Relaxed structures: Mg2CdO3

One point defect at a time was put into Mg2CdO3: O vacancy (site 1 of 3); Mg vacancy (site 2 of 2); H interstitial. The perfect cell has 36 atoms. Its lattice was held, and the atoms relaxed.

Mg2CdO3 (Cc), relaxed in r2SCAN:
{"group": "Cc", "cell": {"a": 5.772, "b": 10.07, "c": 5.73, "beta": 108.76}, "sites": [["Cd", "4a", 0.4965, 0.0865, 0.4932], ["Mg", "4a", 0.4987, 0.2552, 0.0008], ["Mg", "4a", 0.4993, 0.4173, 0.5002], ["O", "4a", 0.0952, 0.0813, 0.3643], ["O", "4a", 0.1373, 0.2334, 0.8667], ["O", "4a", 0.1425, 0.4008, 0.396]]}

Mg2CdO3 (Cc), relaxed in PBEsol:
{"group": "Cc", "cell": {"a": 5.775, "b": 10.056, "c": 5.744, "beta": 108.97}, "sites": [["Cd", "4a", 0.4966, 0.0867, 0.4938], ["Mg", "4a", 0, 0.0825, 0.0004], ["Mg", "4a", 0.4984, 0.2546, 0.0007], ["O", "4a", 0.0966, 0.0817, 0.3646], ["O", "4a", 0.1362, 0.2341, 0.8665], ["O", "4a", 0.1416, 0.4021, 0.3951]]}

A neutral O vacancy (site 1 of 3) in Mg2CdO3 (Cc), 36-atom cell, relaxed in r2SCAN:
35
Lattice="1.0351 -5.0348 5.4271 1.0351 5.0348 5.4271 -7.6229 0 5.4135" pbc="T T T"
Mg -0.908 -0.848 2.718
O -1.723 0.808 3.451
Mg 0.94 -4.242 5.417
Mg -1.868 -2.455 5.432
Mg -1.848 0.815 5.435
Cd -4.869 -0.633 5.57
O 0.028 0.985 5.993
O 0.008 -2.692 6.142
O -2.686 -0.822 6.155
O -2.871 2.355 6.188
O 0.234 4.172 6.151
Cd -5.637 0.85 7.814
Mg -5.647 -2.554 8.12
Mg 0.134 -2.588 8.136
Mg -2.794 -0.829 8.127
Cd -2.767 -4.19 8.184
Cd 0.119 0.863 8.169
Mg -2.782 2.467 8.196
O -6.658 -0.972 8.683
O -0.908 -1.014 8.697
O -6.659 2.609 8.799
O -3.791 4.045 8.805
O -3.812 -2.372 8.9
O -3.624 0.81 8.865
O -0.918 2.669 8.871
Mg -3.606 -2.385 10.845
Cd -6.558 -0.86 10.84
Mg -3.712 0.866 10.834
Mg -6.543 2.527 10.799
Cd -0.809 -0.873 10.883
O -1.834 0.985 11.424
O -4.486 -0.821 11.605
O -4.721 2.382 11.57
Mg -4.602 -0.857 13.584
O -5.403 0.814 14.322

A neutral O vacancy (site 1 of 3) in Mg2CdO3 (Cc), 36-atom cell, relaxed in PBEsol:
35
Lattice="1.024 -5.0282 5.4315 1.024 5.0282 5.4315 -7.6388 0 5.4366" pbc="T T T"
Mg -0.918 -0.844 2.72
O -1.739 0.811 3.458
Mg 0.93 -4.237 5.419
Mg -1.879 -2.458 5.444
Mg -1.864 0.813 5.445
Cd -4.882 -0.633 5.591
O 0.02 0.969 6.005
O 0 -2.681 6.149
O -2.711 -0.824 6.167
O -2.883 2.357 6.204
O 0.216 4.162 6.155
Cd -5.654 0.848 7.84
Mg 0.119 -2.58 8.145
Mg -5.666 -2.545 8.141
Mg -2.815 -0.825 8.143
Cd -2.787 -4.183 8.202
Cd 0.102 0.864 8.176
Mg -2.801 2.471 8.212
O -6.675 -0.955 8.708
O -0.922 -1.001 8.714
O -6.672 2.593 8.82
O -3.81 4.053 8.837
O -3.829 -2.374 8.917
O -3.652 0.814 8.881
O -0.932 2.66 8.885
Mg -6.568 2.518 10.824
Mg -3.636 -2.394 10.867
Cd -6.585 -0.866 10.863
Cd -0.834 -0.874 10.895
Mg -3.74 0.861 10.855
O -1.857 0.972 11.449
O -4.522 -0.824 11.626
O -4.742 2.388 11.593
Mg -4.637 -0.855 13.61
O -5.444 0.817 14.347

A neutral Mg vacancy (site 2 of 2) in Mg2CdO3 (Cc), 36-atom cell, spin-polarized, relaxed in r2SCAN:
35
Lattice="1.0351 -5.0348 5.4271 1.0351 5.0348 5.4271 -7.6229 0 5.4135" pbc="T T T"
Mg -0.997 -0.824 2.693
O -1.773 0.829 3.432
Mg -1.848 -2.476 5.419
Mg -1.873 0.826 5.405
Mg 0.966 2.574 5.372
Mg 1.043 -4.212 5.494
Cd -4.765 -0.914 5.509
O -5.739 0.993 6.002
O -0.01 0.983 5.971
O -0.017 -2.69 6.148
O -2.663 -0.825 6.128
O -2.848 2.349 6.193
O 0.196 4.202 6.174
Mg 0.08 -2.57 8.116
Mg -2.715 -0.779 8.085
Cd 0.171 0.938 8.136
Cd -2.851 -4.165 8.159
Cd -5.59 0.922 8.183
Mg -2.738 2.47 8.159
O -0.856 -0.943 8.669
O -3.777 4.028 8.709
O -6.796 -0.749 8.794
O -3.537 0.815 8.847
O -6.744 2.679 8.797
O -0.916 2.683 8.874
O -3.451 -2.313 8.994
Mg -3.691 0.794 10.823
Mg -3.652 -2.483 10.913
Cd -6.563 -0.89 10.937
Cd -0.833 -0.872 10.854
O -4.804 2.314 11.231
O -1.837 0.989 11.405
O -4.489 -0.84 11.593
Mg -4.594 -0.869 13.55
O -5.545 0.589 14.403

A neutral Mg vacancy (site 2 of 2) in Mg2CdO3 (Cc), 36-atom cell, spin-polarized, relaxed in PBEsol:
35
Lattice="1.024 -5.0282 5.4315 1.024 5.0282 5.4315 -7.6388 0 5.4366" pbc="T T T"
Mg -0.985 -0.829 2.71
O -1.783 0.827 3.443
Mg -1.859 -2.477 5.431
Mg -1.881 0.827 5.419
Mg 0.961 2.571 5.383
Mg 1.025 -4.204 5.496
Cd -4.771 -0.887 5.503
O -5.753 0.988 6.025
O -0.014 0.978 6.002
O -2.685 -0.824 6.137
O -0.027 -2.676 6.162
O -2.858 2.354 6.205
O 0.177 4.194 6.185
Mg 0.063 -2.563 8.129
Mg -2.753 -0.778 8.098
Cd -2.852 -4.154 8.169
Cd -5.635 0.896 8.204
Cd 0.152 0.927 8.16
Mg -2.759 2.469 8.174
O -0.888 -0.939 8.694
O -3.793 4.041 8.723
O -6.806 -0.756 8.825
O -6.759 2.666 8.827
O -3.577 0.82 8.86
O -0.934 2.669 8.889
O -3.464 -2.326 9.006
Mg -3.718 0.791 10.838
Mg -3.678 -2.478 10.928
Cd -6.595 -0.888 10.941
Cd -0.85 -0.875 10.873
O -4.806 2.341 11.239
O -1.859 0.974 11.427
O -4.527 -0.836 11.613
Mg -4.636 -0.863 13.573
O -5.594 0.58 14.436

A neutral H interstitial in Mg2CdO3 (Cc), 36-atom cell, relaxed in r2SCAN:
37
Lattice="1.0351 -5.0348 5.4271 1.0351 5.0348 5.4271 -7.6229 0 5.4135" pbc="T T T"
Mg -0.919 -0.832 2.714
O -1.73 0.803 3.437
Mg -1.845 -2.452 5.39
Mg -1.987 0.827 5.359
Cd -4.738 -0.846 5.467
O -5.749 1.029 6.002
O -0.023 -2.68 6.145
O -2.644 -0.819 6.148
O -0.188 1.355 6.104
O -2.907 2.365 6.157
O 0.23 4.242 6.166
H -0.623 2.089 6.588
Mg -5.658 -2.555 8.129
Mg 0.112 -2.586 8.129
Mg -2.788 -0.838 8.125
Mg -2.785 2.46 8.144
Cd -2.793 -4.152 8.153
Cd -5.651 0.867 8.181
Cd 0.169 0.752 8.342
O -0.94 -1.053 8.719
O -6.695 -0.995 8.736
O -3.784 4.033 8.711
O -0.908 2.639 8.803
O -6.706 2.709 8.823
O -3.831 -2.339 8.859
O -3.569 0.815 8.869
Mg -3.698 -2.445 10.838
Mg -3.706 0.858 10.832
Mg -6.504 2.692 10.765
Mg -6.568 -4.181 10.865
Cd -6.551 -0.907 10.9
Cd -0.847 -0.831 10.907
O -1.849 1.041 11.401
O -4.49 -0.789 11.58
O -4.756 2.36 11.572
Mg -4.598 -0.823 13.543
O -5.375 0.82 14.319

A neutral H interstitial in Mg2CdO3 (Cc), 36-atom cell, relaxed in PBEsol:
37
Lattice="1.024 -5.0282 5.4315 1.024 5.0282 5.4315 -7.6388 0 5.4366" pbc="T T T"
Mg -0.929 -0.829 2.719
O -1.748 0.806 3.44
Mg -1.859 -2.457 5.398
Mg -2.003 0.822 5.367
Cd -4.754 -0.847 5.478
O -5.761 1.016 6.025
O -0.204 1.349 6.126
O -0.032 -2.669 6.153
O -2.669 -0.826 6.158
O -2.912 2.37 6.172
O 0.21 4.228 6.172
H -0.65 2.102 6.606
Mg 0.096 -2.579 8.14
Mg -2.811 -0.835 8.138
Cd -2.812 -4.144 8.166
Mg -5.677 -2.544 8.152
Cd -5.669 0.87 8.197
Mg -2.802 2.463 8.159
Cd 0.153 0.753 8.349
O -0.954 -1.04 8.731
O -3.801 4.041 8.734
O -6.714 -0.976 8.768
O -0.922 2.629 8.814
O -6.723 2.697 8.847
O -3.845 -2.342 8.881
O -3.598 0.818 8.885
Mg -6.529 2.676 10.793
Mg -6.599 -4.181 10.893
Mg -3.719 -2.446 10.86
Cd -6.57 -0.921 10.922
Cd -0.866 -0.833 10.914
Mg -3.733 0.855 10.852
O -1.869 1.024 11.423
O -4.528 -0.79 11.604
O -4.776 2.362 11.599
Mg -4.634 -0.82 13.571
O -5.417 0.825 14.348
